Relaxed structures: Sc2InAlN4

Biaxial strain was applied to Sc2InAlN4 in the (0001) plane. Positive strain is tensile. The atoms and the rest of the lattice relaxed, so that the only stress is the imposed one.

Sc2InAlN4 (R3m), +0.5% biaxial strain in the (0001) plane, relaxed in PBEsol (VASP):
{"group": "R3m", "cell": {"a": 3.148, "c": 30.511}, "sites": [["Al", "3a", 0, 0, 0.5014], ["In", "3a", 0, 0, 0.7519], ["N", "3a", 0, 0, 0.1324], ["N", "3a", 0, 0, 0.3735], ["N", "3a", 0, 0, 0.6232], ["N", "3a", 0, 0, 0.8717], ["Sc", "3a", 0, 0, 0.2471], ["Sc", "3a", 0, 0, 0.9989]]}

Sc2InAlN4 (R3m), +1% biaxial strain in the (0001) plane, relaxed in PBEsol (VASP):
{"group": "R3m", "cell": {"a": 3.164, "c": 30.442}, "sites": [["Al", "3a", 0, 0, 0.5014], ["In", "3a", 0, 0, 0.7519], ["N", "3a", 0, 0, 0.1323], ["N", "3a", 0, 0, 0.3735], ["N", "3a", 0, 0, 0.6232], ["N", "3a", 0, 0, 0.8717], ["Sc", "3a", 0, 0, 0.2471], ["Sc", "3a", 0, 0, 0.9989]]}

Sc2InAlN4 (R3m), +1.5% biaxial strain in the (0001) plane, relaxed in PBEsol (VASP):
{"group": "R3m", "cell": {"a": 3.18, "c": 30.372}, "sites": [["Al", "3a", 0, 0, 0.5014], ["In", "3a", 0, 0, 0.7518], ["N", "3a", 0, 0, 0.1323], ["N", "3a", 0, 0, 0.3735], ["N", "3a", 0, 0, 0.6232], ["N", "3a", 0, 0, 0.8718], ["Sc", "3a", 0, 0, 0.2471], ["Sc", "3a", 0, 0, 0.9989]]}

Sc2InAlN4 (R3m), +1.5% biaxial strain in the (0001) plane, other dimensions held, relaxed in PBEsol (VASP):
{"group": "R3m", "cell": {"a": 3.18, "c": 30.58}, "sites": [["Al", "3a", 0, 0, 0.5014], ["In", "3a", 0, 0, 0.7518], ["N", "3a", 0, 0, 0.1323], ["N", "3a", 0, 0, 0.3735], ["N", "3a", 0, 0, 0.6232], ["N", "3a", 0, 0, 0.8718], ["Sc", "3a", 0, 0, 0.2471], ["Sc", "3a", 0, 0, 0.9989]]}
